Tetragonal BaYCa2Pt from first principles

This crystal was derived from BaSrCa2Pt (P4/mmm) by replacing Sr by Y.

How was it computed?
We optimised the atoms and lattice with plane-wave PBEsol in our DFT code, keeping the symmetry. For comparison we relaxed it with the machine-learned potential PET-OMat-S.

Computing times, on virtual CPUs of a shared AMD EPYC server
Method | k-points | One run
PBEsol (our DFT code) | 6×6×6 | 30 s on 1 CPU
r2SCAN (our DFT code) | 6×6×6 | 55 s on 1 CPU
r2SCAN-L (VASP) | 6×6×6 | not given
HSE06 (our DFT code) | 5×5×5 | 56 s on 2 CPUs
PET-OMat-S | n/a | under 1 s on 1 CPU
One run is the wall time to compute the 5-atom cell from scratch, at fixed geometry with those k-points, plus any analysis of its bands, orbitals and charges, which differs between methods.

The plasma energy is the unscreened one, from the bands' slopes on the Fermi surface, which was sampled on a fine grid of its own, and not on the k-mesh. It is not the plasmon's energy, which is shifted by transitions between bands. Among metals that have been measured, Drude fits to optical data mostly come within 10% of such values for simple and noble metals. They are up to about 40% lower for transition metals and their compounds, and lower still for strongly correlated ones. The mean over directions is a root mean square. Spin-orbit coupling can matter with Pt: in tests on metals with 5d elements, it lowered the plasma energy by 5% typically and 17% at most. The product ρλ of resistivity and mean free path follows from the Fermi surface alone, which was sampled on a fine grid of its own, and not on the k-mesh. It assumes one mean free path λ for all electrons, and gives neither ρ nor λ by itself. The smaller it is, the less resistivity a thin film's or wire's surfaces add. As a guide to real films it is rough: among metals that have been measured, fits to resistivity against thickness match it for some, and are larger for most, at times tenfold. The mean over directions is a harmonic one. Spin-orbit coupling can matter with Pt: in tests on W and Pt, it raised ρλ by 10 to 25%.

What does the calculation predict?
Property | PBEsol | PET-OMat-S
Formation energy (eV/atom) | −0.414 | −0.445
Volume per atom (Å³) | 35.60 | 37.34
Drude plasma energy (mean over directions), in eV | 2.37 | n/a
Resistivity times mean free path, ρλ (mean over directions), in 10⁻¹⁶ Ω m² | 27.9 | n/a

It has no band gap in PBEsol. It has none in HSE06 either.

What is known of its stability?
At 0 K, PBEsol finds an imaginary vibration in a supercell of 40 atoms, which may only come from too few k-points, though PBEsol in the program VASP finds no imaginary vibration at the zone centre.

Where are the atoms?
The crystal is tetragonal (P4/mmm). Its primitive cell in JSON:
{"lattice_angstrom": [[5.7278, 0.0, 0.0], [0.0, 5.7278, 0.0], [0.0, 0.0, 5.4264]], "species": ["Ca", "Ca", "Y", "Ba", "Pt"], "fractional": [[0.0, 0.5, 0.5], [0.5, 0.0, 0.5], [0.5, 0.5, 0.0], [0.0, 0.0, 0.0], [0.5, 0.5, 0.5]]}